Relaxed structures: GaSc3O6

Hydrostatic pressure was applied to GaSc3O6. The atoms and the lattice relaxed at each pressure.

GaSc3O6 (R-3), at 3 GPa, relaxed in PBE (VASP):
{"group": "R-3", "cell": {"a": 5.281, "c": 14.621}, "sites": [["Ga", "3a", 0, 0, 0], ["O", "18f", 0.0142, 0.6343, 0.2607], ["Sc", "3b", 0, 0, 0.5], ["Sc", "6c", 0, 0, 0.2969]]}

GaSc3O6 (R-3), at 6 GPa, relaxed in PBE (VASP):
{"group": "R-3", "cell": {"a": 5.258, "c": 14.463}, "sites": [["Ga", "3a", 0, 0, 0], ["O", "18f", 0.0131, 0.3799, 0.2602], ["Sc", "3b", 0, 0, 0.5], ["Sc", "6c", 0, 0, 0.2957]]}

GaSc3O6 (R-3), at 12 GPa, relaxed in PBE (VASP):
{"group": "R-3", "cell": {"a": 5.219, "c": 14.168}, "sites": [["Ga", "3a", 0, 0, 0], ["O", "18f", 0.011, 0.3798, 0.2594], ["Sc", "3b", 0, 0, 0.5], ["Sc", "6c", 0, 0, 0.2933]]}

GaSc3O6 (R-3), at 12 GPa, relaxed in r2SCAN (our DFT code):
{"group": "R-3", "cell": {"a": 5.177, "c": 14.024}, "sites": [["Ga", "3a", 0, 0, 0], ["O", "18f", 0.0097, 0.3807, 0.2597], ["Sc", "3b", 0, 0, 0.5], ["Sc", "6c", 0, 0, 0.2927]]}
